Computed properties of Co3NiAl8 (Pm-3m)

Co3NiAl8 was built from CoSi2 (Fm-3m) by replacing Si by Al, then replacing 25% of the Co by Ni in an ordered pattern.

Method
We optimised the atoms and lattice with plane-wave r2SCAN in our DFT code, keeping the symmetry. For comparison we relaxed it with the hybrid HSE06 (our DFT code), PBEsol (our DFT code) and the machine-learned potential PET-OMat-S.

Computing times, on virtual CPUs of a shared AMD EPYC server
Method | k-points | One run
r2SCAN (our DFT code) | 6×6×6 | 23 s on 1 CPU
r2SCAN (VASP) | 6×6×6 | not given
PBEsol (our DFT code) | 6×6×6 | 29 s on 1 CPU
HSE06 (our DFT code) | 6×6×6 | 51 s on 6 CPUs
PET-OMat-S | n/a | under 1 s on 1 CPU
One run is the wall time to compute the 12-atom cell from scratch, at fixed geometry with those k-points, plus any analysis of its bands, orbitals and charges, which differs between methods.

The properties listed below are for a state with no moment on Co or Ni. HSE06 tends to make a metal's bands too wide and its moments too large, so a GGA is often nearer to measurement. The density of states is a broadened average over interpolated bands, and can be 20% or more from the value at the Fermi level itself.

Structure
The crystal is cubic (Pm-3m). Its primitive cell in extended XYZ format, in Å:
12
Lattice="-5.6214 0 0 0 0 -5.6214 0 -5.6214 0" pbc="T T T"
Al -4.207 -4.207 -4.207
Al -4.207 -1.414 -1.414
Al -1.414 -1.414 -4.207
Al -1.414 -4.207 -1.414
Al -1.414 -1.414 -1.414
Al -1.414 -4.207 -4.207
Al -4.207 -4.207 -1.414
Al -4.207 -1.414 -4.207
Ni 0 0 0
Co 0 -2.811 -2.811
Co -2.811 -2.811 0
Co -2.811 0 -2.811

Stability
At 0 K, r2SCAN finds no imaginary vibration at the zone centre.

Properties
Method | Formation energy (eV/atom) | Volume per atom (Å³) | Bulk modulus (GPa) | Density of states within 0.4 eV of E_F (states/eV per atom)
r2SCAN | −0.262 | 14.80 | n/a | 0.56
HSE06 | −0.179 | 14.68 | 125 | 0.44
PBEsol | −0.319 | 14.74 | 124 | 0.57
PET-OMat-S | −0.337 | 15.14 | 113 | n/a

It has no band gap in r2SCAN. It has none in HSE06 either.